Relaxed structures: KNaTeBr6

One point defect at a time was put into KNaTeBr6: Na interstitial; Br interstitial; Ar interstitial. The perfect cell has 27 atoms. Its lattice was held, and the atoms relaxed.

KNaTeBr6 (P312), relaxed in r2SCAN+D3(BJ):
{"group": "P312", "cell": {"a": 7.307, "c": 6.832}, "sites": [["Br", "6l", 0.3761, 0.0197, 0.7324], ["K", "1a", 0, 0, 0], ["Na", "1d", "1/3", "2/3", 0.5], ["Te", "1f", "2/3", "1/3", 0.5]]}

A neutral Na interstitial in KNaTeBr6 (P312), 27-atom cell, spin-polarized, relaxed in r2SCAN:
{"group": "R3", "cell": {"a": 12.76, "c": 21.014}, "sites": [["Br", "9b", 0.0739, 0.5397, 0.0853], ["Br", "9b", 0.0941, 0.862, 0.092], ["Br", "9b", 0.0944, 0.8805, 0.7759], ["Br", "9b", 0.1833, 0.7961, 0.59], ["Br", "9b", 0.2134, 0.7843, 0.2386], ["Br", "9b", 0.2182, 0.7757, 0.9131], ["K", "3a", 0, 0, 0.3513], ["K", "3a", 0, 0, 0.6659], ["K", "3a", 0, 0, 0.8884], ["Na", "3a", 0, 0, 0.1655], ["Na", "9b", 0.0066, 0.338, 0.8317], ["Te", "9b", 0.0084, 0.6667, 0.172]]}

A neutral Na interstitial in KNaTeBr6 (P312), 27-atom cell, spin-polarized, relaxed in PBEsol:
{"group": "R3", "cell": {"a": 12.706, "c": 20.888}, "sites": [["Br", "9b", 0.0742, 0.5419, 0.0733], ["Br", "9b", 0.0915, 0.8805, 0.7645], ["Br", "9b", 0.0927, 0.8604, 0.0798], ["Br", "9b", 0.1833, 0.7969, 0.5781], ["Br", "9b", 0.2105, 0.7888, 0.2295], ["Br", "9b", 0.2171, 0.7756, 0.9003], ["K", "3a", 0, 0, 0.339], ["K", "3a", 0, 0, 0.6515], ["K", "3a", 0, 0, 0.8768], ["Na", "3a", 0, 0, 0.1529], ["Na", "9b", 0.006, 0.3375, 0.8183], ["Te", "9b", 0.0079, 0.6668, 0.1605]]}

A neutral Na interstitial in KNaTeBr6 (P312), 27-atom cell, spin-polarized, relaxed in r2SCAN+D3(BJ):
{"group": "R3", "cell": {"a": 12.657, "c": 20.495}, "sites": [["Br", "9b", 0.0698, 0.5367, 0.0822], ["Br", "9b", 0.0942, 0.8634, 0.0901], ["Br", "9b", 0.0967, 0.8819, 0.7741], ["Br", "9b", 0.1841, 0.7968, 0.5924], ["Br", "9b", 0.2148, 0.7844, 0.2392], ["Br", "9b", 0.2181, 0.777, 0.9158], ["K", "3a", 0, 0, 0.3541], ["K", "3a", 0, 0, 0.6655], ["K", "3a", 0, 0, 0.8888], ["Na", "3a", 0, 0, 0.1663], ["Na", "9b", 0.007, 0.3387, 0.8317], ["Te", "9b", 0.0005, 0.6748, 0.5051]]}

A neutral Br interstitial in KNaTeBr6 (P312), 27-atom cell, spin-polarized, relaxed in r2SCAN:
28
Lattice="3.6834 -6.3798 -7.0048 -7.3667 0 -7.0048 3.6834 6.3798 -7.0048" pbc="T T T"
K 0.009 -0.002 -20.804
Br -1.383 2.1 -16.066
Br -1.024 -2.428 -16.031
Br 2.521 0.155 -16.004
K -0.047 0 -13.883
Br -3.14 0.05 -12.492
Br 1.532 2.416 -12.181
Br -2.307 3.841 -12.179
Br -2.164 -3.965 -12.146
Br 4.529 0.022 -12.142
Br 1.136 -2.123 -11.718
Te -3.782 2.036 -10.763
Te 3.725 2.13 -10.603
Na -3.685 -2.122 -10.482
Te -0.062 -4.229 -10.428
Na 3.674 -2.091 -10.259
Na 0.027 4.165 -10.287
Br -1.205 1.204 -9.732
Br -5.02 0.159 -9.236
Br 2.726 4.164 -9.096
Br 2.194 -4.247 -8.873
Br 2.585 0.292 -8.929
Br -1.33 -2.493 -8.756
Br -1.022 3.119 -7.622
K -0.03 -0.02 -6.839
Br 1.377 -2.573 -5.264
Br 1.48 2.526 -5.243
Br -2.789 0.18 -5.06

A neutral Br interstitial in KNaTeBr6 (P312), 27-atom cell, spin-polarized, relaxed in PBEsol:
28
Lattice="3.6678 -6.3528 -6.9628 -7.3356 0 -6.9628 3.6678 6.3528 -6.9628" pbc="T T T"
K 0.005 -0.019 -20.606
Br -0.924 -2.373 -15.997
Br -1.366 2.02 -16.015
Br 2.494 0.16 -15.867
K -0.05 0.034 -13.708
Br -3.153 0.035 -12.461
Br -2.22 3.797 -12.154
Br -2.135 -3.929 -12.063
Br 4.439 0.021 -12.106
Br 1.521 2.481 -12.111
Br 1.223 -2.202 -11.7
Te -3.752 2.047 -10.756
Te 3.706 2.123 -10.559
Te -0.05 -4.246 -10.354
Na -3.67 -2.091 -10.385
Na 3.71 -2.097 -10.166
Na 0.003 4.093 -10.108
Br -1.24 1.234 -9.677
Br -5.089 0.218 -9.274
Br 2.755 4.162 -9.043
Br 2.514 0.3 -8.927
Br 2.198 -4.278 -8.823
Br -1.26 -2.438 -8.73
Br -1.169 3.056 -7.433
K -0.033 0.012 -6.723
Br 1.405 -2.593 -5.256
Br 1.497 2.612 -5.306
Br -2.825 0.116 -4.99

A neutral Br interstitial in KNaTeBr6 (P312), 27-atom cell, spin-polarized, relaxed in r2SCAN+D3(BJ):
28
Lattice="3.6537 -6.3284 -6.8316 -7.3074 0 -6.8316 3.6537 6.3284 -6.8316" pbc="T T T"
K 0.02 -0.005 -20.222
Br -1.356 2.069 -15.653
Br -0.999 -2.359 -15.614
Br 2.459 0.146 -15.594
K -0.08 0.026 -13.485
Br -3.146 0.029 -12.215
Br -2.143 -3.87 -11.906
Br 4.448 0.009 -11.9
Br 1.519 2.446 -11.933
Br -2.239 3.78 -11.938
Br 1.155 -2.087 -11.43
Te -3.725 2.021 -10.489
Te 3.689 2.12 -10.355
Te -0.065 -4.206 -10.182
Na -3.652 -2.094 -10.191
Na 3.663 -2.077 -9.97
Na 0.019 4.12 -10.006
Br -1.135 1.147 -9.535
Br -4.966 0.166 -8.943
Br 2.703 4.159 -8.847
Br 2.211 -4.277 -8.664
Br 2.532 0.294 -8.692
Br -1.3 -2.469 -8.503
Br -1.087 3.061 -7.405
K -0.035 -0.013 -6.619
Br 1.4 -2.559 -5.183
Br 1.483 2.531 -5.14
Br -2.837 0.138 -5.01

A neutral Ar interstitial in KNaTeBr6 (P312), 27-atom cell, relaxed in r2SCAN:
28
Lattice="3.6834 -6.3798 -7.0048 -7.3667 0 -7.0048 3.6834 6.3798 -7.0048" pbc="T T T"
Br -1.23 -2.173 -16.142
Br -1.648 2.303 -15.653
Br 3.01 0.049 -15.617
K 0.07 0.04 -14.044
Ar -3.726 -2.164 -13.691
Br 0.955 -2.462 -12.092
Br 4.776 0.421 -12.07
Br 1.465 2.358 -12.058
Br -2.378 3.948 -12.054
Br -2.218 0.162 -11.557
Br -2.45 -4.564 -11.517
Na 3.688 -2.114 -10.847
Te 0.005 -4.385 -10.376
Te -3.575 2.189 -10.368
Te 3.573 2.199 -10.353
Na 0 4.253 -10.428
Na -3.677 -2.126 -10.222
Br 2.443 -4.26 -9.191
Br 2.492 0.019 -9.149
Br -1.14 -2.565 -8.671
Br -4.558 0.278 -8.666
Br -1.532 2.557 -8.626
Br 2.215 3.756 -8.602
K -0.054 0.034 -7.023
K 3.685 6.312 -7.037
Br -2.789 0.079 -5.076
Br 1.651 2.067 -5.079
Br 0.945 -1.959 -4.491

A neutral Ar interstitial in KNaTeBr6 (P312), 27-atom cell, relaxed in PBEsol:
28
Lattice="3.6678 -6.3528 -6.9628 -7.3356 0 -6.9628 3.6678 6.3528 -6.9628" pbc="T T T"
Br -1.233 -2.159 -16.073
Br 3.05 0.046 -15.494
Br -1.661 2.305 -15.536
K 0.083 0.046 -13.984
Ar -3.725 -2.167 -13.604
Br 0.916 -2.454 -12.023
Br 4.779 0.457 -11.992
Br 1.488 2.378 -12.015
Br -2.356 3.899 -12.009
Br -2.177 0.152 -11.451
Br -2.468 -4.576 -11.399
Na 3.674 -2.101 -10.821
Na 0.002 4.236 -10.373
Te -0.001 -4.373 -10.315
Te -3.552 2.177 -10.305
Te 3.558 2.201 -10.285
Na -3.66 -2.118 -10.146
Br 2.449 -4.248 -9.18
Br 2.479 0.01 -9.124
Br -1.126 -2.573 -8.605
Br -4.522 0.289 -8.598
Br -1.544 2.586 -8.548
Br 2.175 3.698 -8.516
K -0.063 0.04 -6.998
K 3.667 6.273 -7.02
Br -2.822 0.085 -5.082
Br 1.661 2.032 -5.05
Br 0.926 -1.906 -4.409

A neutral Ar interstitial in KNaTeBr6 (P312), 27-atom cell, relaxed in r2SCAN+D3(BJ):
28
Lattice="3.6537 -6.3284 -6.8316 -7.3074 0 -6.8316 3.6537 6.3284 -6.8316" pbc="T T T"
Br -1.243 -2.147 -15.732
Br 3.017 0.027 -15.177
Br -1.635 2.318 -15.223
K 0.082 0.052 -13.737
Ar -3.698 -2.148 -13.311
Br 0.922 -2.425 -11.821
Br 4.765 0.432 -11.8
Br 1.438 2.342 -11.799
Br -2.35 3.93 -11.792
Br -2.137 0.159 -11.263
Br -2.462 -4.585 -11.219
Na 3.659 -2.096 -10.632
Na 0 4.219 -10.178
Te 0 -4.36 -10.115
Te -3.535 2.172 -10.108
Te 3.538 2.192 -10.094
Na -3.647 -2.11 -10
Br 2.444 -4.213 -8.958
Br 2.474 -0.003 -8.914
Br -1.159 -2.562 -8.413
Br -4.491 0.259 -8.409
Br -1.515 2.572 -8.36
Br 2.165 3.712 -8.337
K -0.07 0.037 -6.886
K 3.66 6.245 -6.901
Br -2.76 0.064 -4.988
Br 1.635 2.02 -4.98
Br 0.904 -1.885 -4.366
